Relaxed structures: MgSe

In MgSe, one Mg atom in 27 was replaced by Ti, Sn or W. All runs used one cell of 54 atoms, in which the atoms and the lattice relaxed.

MgSe (F-43m), relaxed in SG4 (VASP):
{"group": "F-43m", "cell": {"a": 5.928}, "sites": [["Mg", "4a", 0, 0, 0], ["Se", "4d", 0.25, 0.25, 0.75]]}

MgSe (F-43m), relaxed in r2SCAN50 (VASP):
{"group": "F-43m", "cell": {"a": 5.888}, "sites": [["Mg", "4a", 0, 0, 0], ["Se", "4d", 0.25, 0.25, 0.75]]}

Ti substituting for Mg in MgSe (F-43m), 1 in 27, spin-polarized, relaxed in r2SCAN (our DFT code):
{"group": "F-43m", "cell": {"a": 17.855}, "sites": [["Mg", "16e", 0.1666, 0.1666, 0.3334], ["Mg", "16e", 0.1667, 0.1667, 0.6667], ["Mg", "24f", 0, 0, 0.3333], ["Mg", "48h", 0.0001, 0.167, 0.833], ["Se", "4d", 0.25, 0.25, 0.75], ["Se", "16e", 0.0833, 0.0833, 0.4167], ["Se", "16e", 0.0841, 0.0841, 0.0841], ["Se", "24g", 0.0835, 0.25, 0.25], ["Se", "48h", 0.0834, 0.0834, 0.75], ["Ti", "4a", 0, 0, 0]]}

Ti substituting for Mg in MgSe (F-43m), 1 in 27, spin-polarized, relaxed in PBEsol (our DFT code):
{"group": "F-43m", "cell": {"a": 17.819}, "sites": [["Mg", "16e", 0.1666, 0.1666, 0.3334], ["Mg", "16e", 0.1667, 0.1667, 0.6667], ["Mg", "24f", 0, 0, 0.3334], ["Mg", "48h", 0.0003, 0.1669, 0.8331], ["Se", "4d", 0.25, 0.25, 0.75], ["Se", "16e", 0.0826, 0.0826, 0.0826], ["Se", "16e", 0.0833, 0.0833, 0.4167], ["Se", "24g", 0.0835, 0.25, 0.25], ["Se", "48h", 0.0833, 0.0833, 0.7499], ["Ti", "4a", 0, 0, 0]]}

Ti substituting for Mg in MgSe (F-43m), 1 in 27, spin-polarized, relaxed in HSE06 (VASP):
{"group": "F-43m", "cell": {"a": 17.849}, "sites": [["Mg", "16e", 0.1666, 0.1666, 0.3334], ["Mg", "16e", "1/6", "1/6", "2/3"], ["Mg", "24f", 0, 0, 0.3333], ["Mg", "48h", 0, 0.1671, 0.8329], ["Se", "4d", 0.25, 0.25, 0.75], ["Se", "16e", 0.0833, 0.0833, 0.4167], ["Se", "16e", 0.0845, 0.0845, 0.0845], ["Se", "24g", 0.0835, 0.25, 0.25], ["Se", "48h", 0.0834, 0.0834, 0.75], ["Ti", "4a", 0, 0, 0]]}

Ti substituting for Mg in MgSe (F-43m), 1 in 27, spin-polarized, relaxed in r2SCAN50 (VASP):
{"group": "F-43m", "cell": {"a": 17.69}, "sites": [["Mg", "16e", 0.1666, 0.1666, 0.3334], ["Mg", "16e", 0.1667, 0.1667, 0.6667], ["Mg", "24f", 0, 0, 0.3334], ["Mg", "48h", 0.0001, 0.1674, 0.8326], ["Se", "4d", 0.25, 0.25, 0.75], ["Se", "16e", 0.0833, 0.0833, 0.4167], ["Se", "16e", 0.0855, 0.0855, 0.0855], ["Se", "24g", 0.0836, 0.25, 0.25], ["Se", "48h", 0.0834, 0.0834, 0.75], ["Ti", "4a", 0, 0, 0]]}

Sn substituting for Mg in MgSe (F-43m), 1 in 27, relaxed in r2SCAN (our DFT code):
{"group": "F-43m", "cell": {"a": 17.931}, "sites": [["Mg", "16e", 0.1666, 0.1666, 0.3334], ["Mg", "16e", 0.1666, 0.1666, 0.6666], ["Mg", "24f", 0, 0, "1/3"], ["Mg", "48h", 0.0004, 0.1687, 0.8313], ["Se", "4d", 0.25, 0.25, 0.75], ["Se", "16e", 0.0833, 0.0833, 0.4167], ["Se", "16e", 0.0919, 0.0919, 0.0919], ["Se", "24g", 0.0839, 0.25, 0.25], ["Se", "48h", 0.0834, 0.0834, 0.75], ["Sn", "4a", 0, 0, 0]]}

Sn substituting for Mg in MgSe (F-43m), 1 in 27, relaxed in PBEsol (our DFT code):
{"group": "F-43m", "cell": {"a": 17.896}, "sites": [["Mg", "16e", 0.1666, 0.1666, 0.3334], ["Mg", "16e", 0.1667, 0.1667, 0.6667], ["Mg", "24f", 0, 0, 0.3333], ["Mg", "48h", 0.0005, 0.1687, 0.8313], ["Se", "4d", 0.25, 0.25, 0.75], ["Se", "16e", 0.0833, 0.0833, 0.4167], ["Se", "16e", 0.0915, 0.0915, 0.0915], ["Se", "24g", 0.084, 0.25, 0.25], ["Se", "48h", 0.0834, 0.0834, 0.7499], ["Sn", "4a", 0, 0, 0]]}

Sn substituting for Mg in MgSe (F-43m), 1 in 27, relaxed in SG4 (VASP):
{"group": "F-43m", "cell": {"a": 17.868}, "sites": [["Mg", "16e", 0.1666, 0.1666, 0.3334], ["Mg", "16e", 0.1667, 0.1667, 0.6667], ["Mg", "24f", 0, 0, 0.3334], ["Mg", "48h", 0.0005, 0.1688, 0.8312], ["Se", "4d", 0.25, 0.25, 0.75], ["Se", "16e", 0.0833, 0.0833, 0.4167], ["Se", "16e", 0.0916, 0.0916, 0.0916], ["Se", "24g", 0.0841, 0.25, 0.25], ["Se", "48h", 0.0834, 0.0834, 0.7499], ["Sn", "4a", 0, 0, 0]]}

Sn substituting for Mg in MgSe (F-43m), 1 in 27, relaxed in HSE06 (VASP):
{"group": "F-43m", "cell": {"a": 17.923}, "sites": [["Mg", "16e", 0.1666, 0.1666, 0.3334], ["Mg", "16e", 0.1666, 0.1666, 0.6666], ["Mg", "24f", 0, 0, 0.3333], ["Mg", "48h", 0.0003, 0.1688, 0.8312], ["Se", "4d", 0.25, 0.25, 0.75], ["Se", "16e", 0.0833, 0.0833, 0.4167], ["Se", "16e", 0.0918, 0.0918, 0.0918], ["Se", "24g", 0.084, 0.25, 0.25], ["Se", "48h", 0.0834, 0.0834, 0.75], ["Sn", "4a", 0, 0, 0]]}

Sn substituting for Mg in MgSe (F-43m), 1 in 27, relaxed in r2SCAN50 (VASP):
{"group": "F-43m", "cell": {"a": 17.751}, "sites": [["Mg", "16e", 0.1666, 0.1666, 0.6666], ["Mg", "16e", 0.1666, 0.1666, 0.3334], ["Mg", "24f", 0, 0, 0.3334], ["Mg", "48h", 0.0004, 0.1688, 0.8312], ["Se", "4d", 0.25, 0.25, 0.75], ["Se", "16e", 0.0833, 0.0833, 0.4167], ["Se", "16e", 0.0921, 0.0921, 0.0921], ["Se", "24g", 0.084, 0.25, 0.25], ["Se", "48h", 0.0834, 0.0834, 0.75], ["Sn", "4a", 0, 0, 0]]}

W substituting for Mg in MgSe (F-43m), 1 in 27, spin-polarized, relaxed in r2SCAN (our DFT code):
{"group": "F-43m", "cell": {"a": 17.84}, "sites": [["Mg", "16e", 0.1667, 0.1667, 0.6667], ["Mg", "16e", 0.1667, 0.1667, 0.3333], ["Mg", "24f", 0, 0, 0.3335], ["Mg", "48h", 0.0007, 0.1668, 0.8332], ["Se", "4d", 0.25, 0.25, 0.75], ["Se", "16e", 0.0833, 0.0833, 0.4167], ["Se", "16e", 0.0834, 0.0834, 0.0834], ["Se", "24g", 0.0832, 0.25, 0.25], ["Se", "48h", 0.0833, 0.0833, 0.7498], ["W", "4a", 0, 0, 0]]}

W substituting for Mg in MgSe (F-43m), 1 in 27, spin-polarized, relaxed in PBEsol (our DFT code):
{"group": "F-43m", "cell": {"a": 17.801}, "sites": [["Mg", "16e", 0.1667, 0.1667, 0.6667], ["Mg", "16e", 0.1667, 0.1667, 0.3333], ["Mg", "24f", 0, 0, 0.3335], ["Mg", "48h", 0.0007, 0.1666, 0.8334], ["Se", "4d", 0.25, 0.25, 0.75], ["Se", "16e", 0.0824, 0.0824, 0.0824], ["Se", "16e", 0.0834, 0.0834, 0.4166], ["Se", "24g", 0.0831, 0.25, 0.25], ["Se", "48h", 0.0833, 0.0833, 0.7498], ["W", "4a", 0, 0, 0]]}

W substituting for Mg in MgSe (F-43m), 1 in 27, spin-polarized, relaxed in HSE06 (VASP):
{"group": "F-43m", "cell": {"a": 17.834}, "sites": [["Mg", "16e", 0.1667, 0.1667, 0.6667], ["Mg", "16e", 0.1667, 0.1667, 0.3333], ["Mg", "24f", 0, 0, 0.3335], ["Mg", "48h", 0.0007, 0.1668, 0.8332], ["Se", "4d", 0.25, 0.25, 0.75], ["Se", "16e", 0.0833, 0.0833, 0.4167], ["Se", "16e", 0.0837, 0.0837, 0.0837], ["Se", "24g", 0.0832, 0.25, 0.25], ["Se", "48h", 0.0833, 0.0833, 0.7498], ["W", "4a", 0, 0, 0]]}
